Relaxed structures: HfRhPtAl

In HfRhPtAl, one Hf atom in 8 was replaced by Sc or Ta. All runs used one cell of 32 atoms, in which the atoms and the lattice relaxed.

HfRhPtAl (I-4m2), relaxed in r2SCAN (our DFT code):
{"group": "I-4m2", "cell": {"a": 4.121, "c": 7.413}, "sites": [["Al", "2b", 0, 0, 0.5], ["Hf", "2a", 0, 0, 0], ["Pt", "2d", 0, 0.5, 0.75], ["Rh", "2c", 0, 0.5, 0.25]]}

HfRhPtAl (I-4m2), relaxed in r2SCAN-L (VASP):
{"group": "I-4m2", "cell": {"a": 4.13, "c": 7.447}, "sites": [["Al", "2b", 0, 0, 0.5], ["Hf", "2a", 0, 0, 0], ["Pt", "2d", 0, 0.5, 0.75], ["Rh", "2c", 0, 0.5, 0.25]]}

HfRhPtAl (I-4m2), relaxed in HSE06 (our DFT code):
{"group": "I-4m2", "cell": {"a": 4.12, "c": 7.392}, "sites": [["Al", "2b", 0, 0, 0.5], ["Hf", "2a", 0, 0, 0], ["Pt", "2d", 0, 0.5, 0.75], ["Rh", "2c", 0, 0.5, 0.25]]}

Sc substituting for Hf in HfRhPtAl (I-4m2), 1 in 8, relaxed in r2SCAN (our DFT code):
{"group": "I-4m2", "cell": {"a": 8.267, "c": 14.702}, "sites": [["Al", "2c", 0, 0.5, 0.25], ["Al", "2d", 0, 0.5, 0.75], ["Al", "4e", 0, 0, 0.2487], ["Al", "8g", 0.248, 0.248, 0], ["Hf", "2b", 0, 0, 0.5], ["Hf", "4f", 0, 0.5, 0], ["Hf", "8h", 0.25, 0.25, 0.25], ["Pt", "8i", 0, 0.2493, 0.3756], ["Pt", "8i", 0, 0.2508, 0.8752], ["Rh", "8i", 0, 0.2495, 0.6253], ["Rh", "8i", 0, 0.2517, 0.1265], ["Sc", "2a", 0, 0, 0]]}

Sc substituting for Hf in HfRhPtAl (I-4m2), 1 in 8, relaxed in PBEsol (our DFT code):
{"group": "I-4m2", "cell": {"a": 8.209, "c": 14.705}, "sites": [["Al", "2c", 0, 0.5, 0.25], ["Al", "2d", 0, 0.5, 0.75], ["Al", "4e", 0, 0, 0.2488], ["Al", "8g", 0.2479, 0.2479, 0], ["Hf", "2b", 0, 0, 0.5], ["Hf", "4f", 0, 0.5, 0.0001], ["Hf", "8h", 0.25, 0.25, 0.75], ["Pt", "8i", 0, 0.2493, 0.3755], ["Pt", "8i", 0, 0.2506, 0.8753], ["Rh", "8i", 0, 0.2495, 0.6252], ["Rh", "8i", 0, 0.2514, 0.1264], ["Sc", "2a", 0, 0, 0]]}

Sc substituting for Hf in HfRhPtAl (I-4m2), 1 in 8, relaxed in r2SCAN-L (VASP):
{"group": "I-4m2", "cell": {"a": 8.283, "c": 14.78}, "sites": [["Al", "2c", 0, 0.5, 0.25], ["Al", "2d", 0, 0.5, 0.75], ["Al", "4e", 0, 0, 0.2489], ["Al", "8g", 0.2484, 0.2484, 0], ["Hf", "2b", 0, 0, 0.5], ["Hf", "4f", 0, 0.5, 0.0001], ["Hf", "8h", 0.25, 0.25, 0.75], ["Pt", "8i", 0, 0.2493, 0.3756], ["Pt", "8i", 0, 0.2509, 0.8753], ["Rh", "8i", 0, 0.2495, 0.6253], ["Rh", "8i", 0, 0.2516, 0.1267], ["Sc", "2a", 0, 0, 0]]}

Sc substituting for Hf in HfRhPtAl (I-4m2), 1 in 8, relaxed in HSE06 (our DFT code):
{"group": "I-4m2", "cell": {"a": 8.262, "c": 14.665}, "sites": [["Al", "2c", 0, 0.5, 0.25], ["Al", "2d", 0, 0.5, 0.75], ["Al", "4e", 0, 0, 0.2486], ["Al", "8g", 0.2478, 0.2478, 0], ["Hf", "2b", 0, 0, 0.5], ["Hf", "4f", 0, 0.5, 0.0001], ["Hf", "8h", 0.25, 0.25, 0.75], ["Pt", "8i", 0, 0.2494, 0.3754], ["Pt", "8i", 0, 0.2507, 0.8751], ["Rh", "8i", 0, 0.2495, 0.6252], ["Rh", "8i", 0, 0.2515, 0.1262], ["Sc", "2a", 0, 0, 0]]}

Ta substituting for Hf in HfRhPtAl (I-4m2), 1 in 8, relaxed in r2SCAN (our DFT code):
{"group": "I-4m2", "cell": {"a": 8.225, "c": 14.824}, "sites": [["Al", "2c", 0, 0.5, 0.25], ["Al", "2d", 0, 0.5, 0.75], ["Al", "4e", 0, 0, 0.2524], ["Al", "8g", 0.2469, 0.2469, 0], ["Hf", "2b", 0, 0, 0.5], ["Hf", "4f", 0, 0.5, 0.5005], ["Hf", "8h", 0.2497, 0.2503, 0.25], ["Pt", "8i", 0, 0.2468, 0.8746], ["Pt", "8i", 0, 0.251, 0.3752], ["Rh", "8i", 0, 0.2458, 0.1236], ["Rh", "8i", 0, 0.2503, 0.6244], ["Ta", "2a", 0, 0, 0]]}

Ta substituting for Hf in HfRhPtAl (I-4m2), 1 in 8, relaxed in PBEsol (our DFT code):
{"group": "I-4m2", "cell": {"a": 8.171, "c": 14.818}, "sites": [["Al", "2c", 0, 0.5, 0.25], ["Al", "2d", 0, 0.5, 0.75], ["Al", "4e", 0, 0, 0.2525], ["Al", "8g", 0.2465, 0.2465, 0], ["Hf", "2b", 0, 0, 0.5], ["Hf", "4f", 0, 0.5, 0.5006], ["Hf", "8h", 0.2497, 0.2503, 0.25], ["Pt", "8i", 0, 0.2468, 0.8745], ["Pt", "8i", 0, 0.2509, 0.3755], ["Rh", "8i", 0, 0.2462, 0.1243], ["Rh", "8i", 0, 0.2503, 0.6245], ["Ta", "2a", 0, 0, 0]]}

Ta substituting for Hf in HfRhPtAl (I-4m2), 1 in 8, relaxed in r2SCAN-L (VASP):
{"group": "I-4m2", "cell": {"a": 8.242, "c": 14.897}, "sites": [["Al", "2c", 0, 0.5, 0.25], ["Al", "2d", 0, 0.5, 0.75], ["Al", "4e", 0, 0, 0.2519], ["Al", "8g", 0.2469, 0.2469, 0], ["Hf", "2b", 0, 0, 0.5], ["Hf", "4f", 0, 0.5, 0.5007], ["Hf", "8h", 0.2496, 0.2504, 0.25], ["Pt", "8i", 0, 0.2473, 0.874], ["Pt", "8i", 0, 0.2509, 0.3752], ["Rh", "8i", 0, 0.2464, 0.1237], ["Rh", "8i", 0, 0.2501, 0.6243], ["Ta", "2a", 0, 0, 0]]}

Ta substituting for Hf in HfRhPtAl (I-4m2), 1 in 8, relaxed in HSE06 (our DFT code):
{"group": "I-4m2", "cell": {"a": 8.221, "c": 14.783}, "sites": [["Al", "2c", 0, 0.5, 0.25], ["Al", "2d", 0, 0.5, 0.75], ["Al", "4e", 0, 0, 0.2519], ["Al", "8g", 0.2478, 0.2478, 0], ["Hf", "2b", 0, 0, 0.5], ["Hf", "4f", 0, 0.5, 0.5005], ["Hf", "8h", 0.2498, 0.2502, 0.25], ["Pt", "8i", 0, 0.2468, 0.8752], ["Pt", "8i", 0, 0.2511, 0.3749], ["Rh", "8i", 0, 0.2457, 0.1225], ["Rh", "8i", 0, 0.2504, 0.6246], ["Ta", "2a", 0, 0, 0]]}
